Relaxed structures: MnRh3B2C2

A uniaxial stress strained MnRh3B2C2 along [0001]. Positive strain is tensile. Indices refer to the conventional cell of the ordered crystal (P-6m2). The atoms and the rest of the lattice relaxed, so that the only stress is the imposed one.

MnRh3B2C2 (P-6m2), -2.4% uniaxial strain along [0001], relaxed in LDA (GPAW):
{"group": "P-6m2", "cell": {"a": 3.197, "c": 8.372}, "sites": [["B", "2g", 0, 0, 0.3736], ["C", "2g", 0, 0, 0.091], ["Mn", "1e", "2/3", "1/3", 0], ["Rh", "1f", "2/3", "1/3", 0.5], ["Rh", "2h", "1/3", "2/3", 0.2439]]}

MnRh3B2C2 (P-6m2), -1.2% uniaxial strain along [0001], relaxed in LDA (GPAW):
{"group": "P-6m2", "cell": {"a": 3.181, "c": 8.475}, "sites": [["B", "2g", 0, 0, 0.3733], ["C", "2g", 0, 0, 0.0903], ["Mn", "1e", "2/3", "1/3", 0], ["Rh", "1f", "2/3", "1/3", 0.5], ["Rh", "2h", "1/3", "2/3", 0.2439]]}

MnRh3B2C2 (P-6m2), +1.2% uniaxial strain along [0001], relaxed in LDA (GPAW):
{"group": "P-6m2", "cell": {"a": 3.15, "c": 8.681}, "sites": [["B", "2g", 0, 0, 0.3723], ["C", "2g", 0, 0, 0.089], ["Mn", "1e", "2/3", "1/3", 0], ["Rh", "1f", "2/3", "1/3", 0.5], ["Rh", "2h", "1/3", "2/3", 0.2437]]}

MnRh3B2C2 (P-6m2), +2.4% uniaxial strain along [0001], relaxed in LDA (GPAW):
{"group": "P-6m2", "cell": {"a": 3.135, "c": 8.784}, "sites": [["B", "2g", 0, 0, 0.3717], ["C", "2g", 0, 0, 0.0884], ["Mn", "1e", "2/3", "1/3", 0], ["Rh", "1f", "2/3", "1/3", 0.5], ["Rh", "2h", "1/3", "2/3", 0.2435]]}

MnRh3B2C2 (P-6m2), +2.4% uniaxial strain along [0001], other dimensions held, relaxed in LDA (GPAW):
{"group": "P-6m2", "cell": {"a": 3.165, "c": 8.784}, "sites": [["B", "2g", 0, 0, 0.3722], ["C", "2g", 0, 0, 0.088], ["Mn", "1e", "2/3", "1/3", 0], ["Rh", "1f", "2/3", "1/3", 0.5], ["Rh", "2h", "1/3", "2/3", 0.2443]]}
